Relaxed structures: GeSi11

In GeSi11, every Ge atom was replaced by C or Sn. Each began in the structure of GeSi11, and the atoms and the lattice relaxed within its symmetry.

CSi11 (Cm), relaxed in PBEsol (VASP):
{"group": "Cm", "cell": {"a": 13.814, "b": 3.691, "c": 8.883, "beta": 106.18}, "sites": [["C", "2a", 0.2421, 0, 0.4204], ["Si", "2a", 0.0353, 0, 0.6337], ["Si", "2a", 0.0828, 0.5, 0.0994], ["Si", "2a", 0.1081, 0, 0.268], ["Si", "2a", 0.1377, 0.5, 0.6858], ["Si", "2a", 0.2007, 0.5, 0.9563], ["Si", "2a", 0.2552, 0.5, 0.5378], ["Si", "2a", 0.2979, 0, 0.0449], ["Si", "2a", 0.351, 0, 0.3166], ["Si", "2a", 0.4051, 0.5, 0.7511], ["Si", "2a", 0.4229, 0, 0.9171], ["Si", "2a", 0.4611, 0.5, 0.3688]]}

SnSi11 (Cm), relaxed in PBEsol (VASP):
{"group": "Cm", "cell": {"a": 14.505, "b": 3.885, "c": 9.327, "beta": 106.07}, "sites": [["Si", "2a", 0.0327, 0, 0.6312], ["Si", "2a", 0.0745, 0.5, 0.0862], ["Si", "2a", 0.0829, 0, 0.2313], ["Si", "2a", 0.1284, 0.5, 0.7074], ["Si", "2a", 0.201, 0.5, 0.9682], ["Si", "2a", 0.2568, 0.5, 0.599], ["Si", "2a", 0.2994, 0, 0.0299], ["Si", "2a", 0.3757, 0, 0.2892], ["Si", "2a", 0.4113, 0.5, 0.7601], ["Si", "2a", 0.4245, 0, 0.9077], ["Si", "2a", 0.4678, 0.5, 0.3659], ["Sn", "2a", 0.245, 0, 0.424]]}

SnSi11 (Cm), held on the lattice of GeSi11, relaxed in PBEsol (VASP):
{"group": "Cm", "cell": {"a": 14.316, "b": 3.842, "c": 9.184, "beta": 105.96}, "sites": [["Si", "2a", 0.0325, 0, 0.6311], ["Si", "2a", 0.0748, 0.5, 0.0864], ["Si", "2a", 0.083, 0, 0.2313], ["Si", "2a", 0.1277, 0.5, 0.7076], ["Si", "2a", 0.2012, 0.5, 0.9685], ["Si", "2a", 0.2566, 0.5, 0.5996], ["Si", "2a", 0.2993, 0, 0.0291], ["Si", "2a", 0.376, 0, 0.2886], ["Si", "2a", 0.4113, 0.5, 0.7601], ["Si", "2a", 0.4247, 0, 0.9077], ["Si", "2a", 0.4677, 0.5, 0.3662], ["Sn", "2a", 0.2452, 0, 0.4237]]}
